Relaxed structures: SrLaPd2As2

Films of SrLaPd2As2 with (11-20) faces were cut to different thicknesses. Each has the bulk's composition, and bare surfaces. Indices refer to the conventional cell of the ordered crystal (P-3m1). The in-plane lattice was held at the bulk's, and all atoms relaxed.

The (11-20) surface of SrLaPd2As2 (P-3m1), 4.3 Å film, relaxed in r2SCAN (VASP):
12
Lattice="8.4735 0 0 0 7.5258 0 0 0 15.1535" pbc="T T F"
As 6.26 1.382 6.459
As 2.213 6.144 6.459
Pd 2.2 1.115 6.606
Pd 6.274 6.411 6.606
Sr 0 3.763 6.688
La 4.237 3.763 6.771
La 4.237 0 8.383
Sr 0 0 8.465
Pd 6.274 2.648 8.548
Pd 2.2 4.877 8.548
As 2.213 2.381 8.694
As 6.26 5.145 8.694

The (11-20) surface of SrLaPd2As2 (P-3m1), 4.3 Å film, relaxed in PBEsol (VASP):
12
Lattice="8.3713 0 0 0 7.4574 0 0 0 15.1535" pbc="T T F"
As 6.157 1.319 6.404
As 2.214 6.139 6.404
Pd 2.204 1.137 6.666
Sr 0 3.729 6.703
La 4.186 3.729 6.735
Pd 6.167 6.321 6.666
La 4.186 0 8.419
Sr 0 0 8.45
Pd 6.167 2.592 8.488
Pd 2.204 4.866 8.488
As 2.214 2.41 8.75
As 6.157 5.048 8.75

The (11-20) surface of SrLaPd2As2 (P-3m1), 6.5 Å film, relaxed in r2SCAN (VASP):
18
Lattice="8.4735 0 0 0 7.5258 0 0 0 17.307" pbc="T T F"
As 6.163 1.417 6.389
As 2.311 6.109 6.389
Sr 0 3.763 6.533
La 4.237 3.763 6.615
Pd 2.19 1.072 6.746
Pd 6.283 6.454 6.746
Sr 0 0 8.654
La 4.237 0 8.654
Pd 6.335 2.416 8.654
As 2.185 2.615 8.654
As 6.289 4.911 8.654
Pd 2.139 5.11 8.654
Pd 2.19 1.072 10.561
Pd 6.283 6.454 10.561
La 4.237 3.763 10.692
Sr 0 3.763 10.774
As 6.163 1.417 10.918
As 2.311 6.109 10.918

The (11-20) surface of SrLaPd2As2 (P-3m1), 6.5 Å film, relaxed in PBEsol (VASP):
18
Lattice="8.3713 0 0 0 7.4574 0 0 0 17.307" pbc="T T F"
As 6.081 1.379 6.398
As 2.29 6.078 6.398
Sr 0 3.729 6.554
La 4.186 3.729 6.624
Pd 2.195 1.079 6.757
Pd 6.176 6.379 6.757
Sr 0 0 8.654
La 4.186 0 8.654
Pd 6.252 2.362 8.654
As 2.167 2.617 8.654
As 6.205 4.84 8.654
Pd 2.119 5.095 8.654
Pd 2.195 1.079 10.55
Pd 6.176 6.379 10.55
La 4.186 3.729 10.683
Sr 0 3.729 10.753
As 6.081 1.379 10.909
As 2.29 6.078 10.909

The (11-20) surface of SrLaPd2As2 (P-3m1), 8.6 Å film, relaxed in r2SCAN (VASP):
24
Lattice="8.4735 0 0 0 7.5258 0 0 0 19.4606" pbc="T T F"
As 6.192 1.421 6.402
As 2.282 6.105 6.402
Sr 0 3.763 6.562
Pd 2.238 1.09 6.657
La 4.237 3.763 6.662
Pd 6.236 6.436 6.657
Sr 0 0 8.516
La 4.237 0 8.532
As 2.183 2.547 8.639
As 6.29 4.979 8.639
Pd 6.325 2.467 8.681
Pd 2.148 5.059 8.681
As 6.29 1.216 10.822
Pd 2.148 1.296 10.78
Pd 6.325 6.23 10.78
As 2.183 6.31 10.822
Sr 0 3.763 10.945
La 4.237 3.763 10.929
La 4.237 0 12.798
Pd 6.236 2.673 12.803
Pd 2.238 4.853 12.803
Sr 0 0 12.898
As 2.282 2.342 13.058
As 6.192 5.183 13.058

The (11-20) surface of SrLaPd2As2 (P-3m1), 8.6 Å film, relaxed in PBEsol (VASP):
24
Lattice="8.3713 0 0 0 7.4574 0 0 0 19.4606" pbc="T T F"
As 6.086 1.379 6.415
As 2.285 6.078 6.415
Sr 0 3.729 6.592
Pd 2.246 1.094 6.686
La 4.186 3.729 6.696
Pd 6.125 6.363 6.686
Sr 0 0 8.522
La 4.186 0 8.576
Pd 6.253 2.439 8.666
As 2.16 2.531 8.666
As 6.212 4.927 8.666
Pd 2.118 5.018 8.666
As 6.212 1.198 10.794
Pd 2.118 1.289 10.794
Pd 6.253 6.168 10.794
As 2.16 6.259 10.794
Sr 0 3.729 10.939
La 4.186 3.729 10.885
La 4.186 0 12.764
Pd 6.125 2.634 12.774
Pd 2.246 4.823 12.774
Sr 0 0 12.869
As 2.285 2.349 13.046
As 6.086 5.108 13.046
